Relaxed structures: Mo3Ru3Al5

Biaxial strain was applied to Mo3Ru3Al5 in the (001) plane. Positive strain is tensile. Indices refer to the conventional cell of the ordered crystal (Cm). The atoms and the rest of the lattice relaxed, so that the only stress is the imposed one.

Mo3Ru3Al5 (Cm), relaxed in LDA (SIESTA):
{"group": "Cm", "cell": {"a": 8.747, "b": 3.835, "c": 9.703, "beta": 105.7}, "sites": [["Al", "2a", 0.1746, 0, 0.2824], ["Al", "2a", 0.2008, 0.5, 0.0864], ["Al", "2a", 0.2592, 0, 0.9026], ["Al", "2a", 0.3423, 0.5, 0.726], ["Al", "2a", 0.4495, 0, 0.1951], ["Mo", "2a", 0.1013, 0, 0.6135], ["Mo", "2a", 0.4027, 0.5, 0.3617], ["Mo", "2a", 0.47, 0.5, 0.0153], ["Ru", "2a", 0.0781, 0.5, 0.814], ["Ru", "2a", 0.1452, 0.5, 0.4546], ["Ru", "2a", 0.3764, 0, 0.5483]]}

Mo3Ru3Al5 (Cm), -2.4% biaxial strain in the (001) plane, relaxed in PBEsol (VASP):
{"group": "Cm", "cell": {"a": 8.588, "b": 3.772, "c": 9.992, "beta": 105.63}, "sites": [["Al", "2a", 0.1772, 0, 0.2807], ["Al", "2a", 0.2021, 0.5, 0.0851], ["Al", "2a", 0.2579, 0, 0.9018], ["Al", "2a", 0.3397, 0.5, 0.7282], ["Al", "2a", 0.4499, 0, 0.1935], ["Mo", "2a", 0.0992, 0, 0.6138], ["Mo", "2a", 0.4059, 0.5, 0.3618], ["Mo", "2a", 0.472, 0.5, 0.0157], ["Ru", "2a", 0.0713, 0.5, 0.8152], ["Ru", "2a", 0.1476, 0.5, 0.4537], ["Ru", "2a", 0.3771, 0, 0.5503]]}

Mo3Ru3Al5 (Cm), -2.4% biaxial strain in the (001) plane, relaxed in LDA (SIESTA):
{"group": "Cm", "cell": {"a": 8.535, "b": 3.743, "c": 9.946, "beta": 105.55}, "sites": [["Al", "2a", 0.1774, 0, 0.2794], ["Al", "2a", 0.2026, 0.5, 0.0854], ["Al", "2a", 0.2585, 0, 0.9024], ["Al", "2a", 0.339, 0.5, 0.729], ["Al", "2a", 0.4499, 0, 0.1929], ["Mo", "2a", 0.0987, 0, 0.6145], ["Mo", "2a", 0.4062, 0.5, 0.361], ["Mo", "2a", 0.472, 0.5, 0.0157], ["Ru", "2a", 0.0711, 0.5, 0.8156], ["Ru", "2a", 0.1478, 0.5, 0.4535], ["Ru", "2a", 0.3768, 0, 0.5506]]}

Mo3Ru3Al5 (Cm), -1.2% biaxial strain in the (001) plane, relaxed in PBEsol (VASP):
{"group": "Cm", "cell": {"a": 8.693, "b": 3.818, "c": 9.873, "beta": 105.75}, "sites": [["Al", "2a", 0.0502, 0.5, 0.8053], ["Al", "2a", 0.1586, 0, 0.2732], ["Al", "2a", 0.2419, 0.5, 0.0982], ["Al", "2a", 0.2988, 0, 0.9144], ["Al", "2a", 0.3241, 0.5, 0.7178], ["Mo", "2a", 0.0292, 0, 0.9844], ["Mo", "2a", 0.0959, 0, 0.6381], ["Mo", "2a", 0.3994, 0.5, 0.3869], ["Ru", "2a", 0.1229, 0.5, 0.4507], ["Ru", "2a", 0.3536, 0, 0.5458], ["Ru", "2a", 0.4251, 0, 0.1854]]}

Mo3Ru3Al5 (Cm), -1.2% biaxial strain in the (001) plane, relaxed in LDA (SIESTA):
{"group": "Cm", "cell": {"a": 8.64, "b": 3.789, "c": 9.827, "beta": 105.67}, "sites": [["Al", "2a", 0.1761, 0, 0.2809], ["Al", "2a", 0.2016, 0.5, 0.0859], ["Al", "2a", 0.2586, 0, 0.9023], ["Al", "2a", 0.3405, 0.5, 0.7276], ["Al", "2a", 0.4498, 0, 0.1941], ["Mo", "2a", 0.1, 0, 0.6137], ["Mo", "2a", 0.4045, 0.5, 0.3612], ["Mo", "2a", 0.4709, 0.5, 0.0156], ["Ru", "2a", 0.0743, 0.5, 0.8151], ["Ru", "2a", 0.1467, 0.5, 0.4541], ["Ru", "2a", 0.3769, 0, 0.5495]]}

Mo3Ru3Al5 (Cm), +1.2% biaxial strain in the (001) plane, relaxed in PBEsol (VASP):
{"group": "Cm", "cell": {"a": 8.904, "b": 3.911, "c": 9.62, "beta": 105.72}, "sites": [["Al", "2a", 0.0509, 0.5, 0.8031], ["Al", "2a", 0.1547, 0, 0.2768], ["Al", "2a", 0.2403, 0.5, 0.0971], ["Al", "2a", 0.3007, 0, 0.9139], ["Al", "2a", 0.3281, 0.5, 0.7146], ["Mo", "2a", 0.0309, 0, 0.9845], ["Mo", "2a", 0.0996, 0, 0.6364], ["Mo", "2a", 0.3966, 0.5, 0.3867], ["Ru", "2a", 0.1253, 0.5, 0.4537], ["Ru", "2a", 0.3572, 0, 0.5445], ["Ru", "2a", 0.4158, 0, 0.1886]]}

Mo3Ru3Al5 (Cm), +1.2% biaxial strain in the (001) plane, relaxed in LDA (SIESTA):
{"group": "Cm", "cell": {"a": 8.851, "b": 3.881, "c": 9.577, "beta": 105.65}, "sites": [["Al", "2a", 0.0509, 0.5, 0.8038], ["Al", "2a", 0.1558, 0, 0.276], ["Al", "2a", 0.2398, 0.5, 0.0969], ["Al", "2a", 0.2999, 0, 0.9134], ["Al", "2a", 0.3275, 0.5, 0.716], ["Mo", "2a", 0.0306, 0, 0.9848], ["Mo", "2a", 0.0991, 0, 0.6373], ["Mo", "2a", 0.3974, 0.5, 0.3862], ["Ru", "2a", 0.125, 0.5, 0.4532], ["Ru", "2a", 0.3567, 0, 0.5448], ["Ru", "2a", 0.4173, 0, 0.1877]]}

Mo3Ru3Al5 (Cm), +2.4% biaxial strain in the (001) plane, relaxed in PBEsol (VASP):
{"group": "Cm", "cell": {"a": 9.01, "b": 3.957, "c": 9.481, "beta": 105.56}, "sites": [["Al", "2a", 0.051, 0.5, 0.8015], ["Al", "2a", 0.1521, 0, 0.2787], ["Al", "2a", 0.2386, 0.5, 0.0961], ["Al", "2a", 0.3018, 0, 0.9144], ["Al", "2a", 0.3312, 0.5, 0.7132], ["Mo", "2a", 0.0315, 0, 0.9843], ["Mo", "2a", 0.1017, 0, 0.6348], ["Mo", "2a", 0.3961, 0.5, 0.3864], ["Ru", "2a", 0.1281, 0.5, 0.456], ["Ru", "2a", 0.3589, 0, 0.5428], ["Ru", "2a", 0.4089, 0, 0.1918]]}

Mo3Ru3Al5 (Cm), +2.4% biaxial strain in the (001) plane, relaxed in LDA (SIESTA):
{"group": "Cm", "cell": {"a": 8.956, "b": 3.927, "c": 9.444, "beta": 105.54}, "sites": [["Al", "2a", 0.0511, 0.5, 0.8023], ["Al", "2a", 0.1532, 0, 0.2779], ["Al", "2a", 0.2382, 0.5, 0.0961], ["Al", "2a", 0.3012, 0, 0.9136], ["Al", "2a", 0.3304, 0.5, 0.7146], ["Mo", "2a", 0.0315, 0, 0.9846], ["Mo", "2a", 0.1011, 0, 0.6358], ["Mo", "2a", 0.3967, 0.5, 0.3859], ["Ru", "2a", 0.1274, 0.5, 0.4554], ["Ru", "2a", 0.3585, 0, 0.5436], ["Ru", "2a", 0.4108, 0, 0.1904]]}

Mo3Ru3Al5 (Cm), +2.4% biaxial strain in the (001) plane, other dimensions held, relaxed in PBEsol (VASP):
{"group": "Cm", "cell": {"a": 9.01, "b": 3.957, "c": 9.766, "beta": 106.13}, "sites": [["Al", "2a", 0.1702, 0, 0.2873], ["Al", "2a", 0.1953, 0.5, 0.0833], ["Al", "2a", 0.2578, 0, 0.9026], ["Al", "2a", 0.3492, 0.5, 0.7234], ["Al", "2a", 0.4491, 0, 0.1989], ["Mo", "2a", 0.1048, 0, 0.6108], ["Mo", "2a", 0.3998, 0.5, 0.3658], ["Mo", "2a", 0.4654, 0.5, 0.0177], ["Ru", "2a", 0.0896, 0.5, 0.8088], ["Ru", "2a", 0.1434, 0.5, 0.4569], ["Ru", "2a", 0.3753, 0, 0.5444]]}

Mo3Ru3Al5 (Cm), +2.4% biaxial strain in the (001) plane, other dimensions held, relaxed in LDA (SIESTA):
{"group": "Cm", "cell": {"a": 8.955, "b": 3.927, "c": 9.723, "beta": 106.06}, "sites": [["Al", "2a", 0.1709, 0, 0.2859], ["Al", "2a", 0.1959, 0.5, 0.0839], ["Al", "2a", 0.2582, 0, 0.9028], ["Al", "2a", 0.3481, 0.5, 0.7242], ["Al", "2a", 0.4491, 0, 0.1982], ["Mo", "2a", 0.1041, 0, 0.6114], ["Mo", "2a", 0.4004, 0.5, 0.365], ["Mo", "2a", 0.4655, 0.5, 0.0173], ["Ru", "2a", 0.0878, 0.5, 0.8097], ["Ru", "2a", 0.144, 0.5, 0.4564], ["Ru", "2a", 0.3759, 0, 0.5452]]}
